Hexagonal MoRh2 from first principles

MoRh2 was modelled from NbRh2 (P63/mmc) by replacing Nb by Mo.

How was it computed?
We optimised the atoms and lattice with plane-wave r2SCAN in our DFT code, keeping the symmetry. For comparison we relaxed it with the hybrid HSE06 (our DFT code).

Computing times, on virtual CPUs of a shared AMD EPYC server
Method | k-points | One run
r2SCAN (our DFT code) | 11×11×7 | 35 s on 1 CPU
r2SCAN+rVV10 (VASP) | 11×11×7 | not given
HSE06 (our DFT code) | 9×9×6 | 37 s on 6 CPUs
One run is the wall time to compute the 6-atom cell from scratch, at fixed geometry with those k-points, plus any analysis of its bands, orbitals and charges, which differs between methods.

The plasma energy is the unscreened one, from the bands' slopes on the Fermi surface, which was sampled on a fine grid of its own, and not on the k-mesh. It is not the plasmon's energy, which is shifted by transitions between bands. Among metals that have been measured, Drude fits to optical data mostly come within 10% of such values for simple and noble metals. They are up to about 40% lower for transition metals and their compounds, and lower still for strongly correlated ones. The mean over directions is a root mean square. The product ρλ of resistivity and mean free path follows from the Fermi surface alone, which was sampled on a fine grid of its own, and not on the k-mesh. It assumes one mean free path λ for all electrons, and gives neither ρ nor λ by itself. The smaller it is, the less resistivity a thin film's or wire's surfaces add. As a guide to real films it is rough: among metals that have been measured, fits to resistivity against thickness match it for some, and are larger for most, at times tenfold. The mean over directions is a harmonic one. HSE06 tends to make a metal's bands too wide and its moments too large, so a GGA is often nearer to measurement.

What does the calculation predict?
Formation energy (eV/atom): r2SCAN gives −0.053, HSE06 gives −0.094
Volume per atom (Å³): r2SCAN gives 14.51, HSE06 gives 14.27
Drude plasma energy (mean over directions), in eV: r2SCAN gives 3.82
Resistivity times mean free path, ρλ (mean over directions), in 10⁻¹⁶ Ω m²: r2SCAN gives 11.3

It has no band gap in r2SCAN, and the states at the Fermi level are mainly Rh d and Mo d. It has none in HSE06 either. The machine-learned potential SevenNet-0 disagrees on the formation energy, giving −0.226 eV/atom.

What is known of its stability?
At 0 K, PBEsol in our DFT code finds an imaginary vibration in a supercell of 192 atoms, which may only come from too few k-points, though PBEsol in the program VASP finds no imaginary vibration at the zone centre.

Where are the atoms?
Hexagonal, P63/mmc (No. 194), with a = 4.320 Å, c = 5.389 Å
Mo 2c (1/3, 2/3, 1/4)
Rh 2a (0, 0, 0), 2d (2/3, 1/3, 1/4)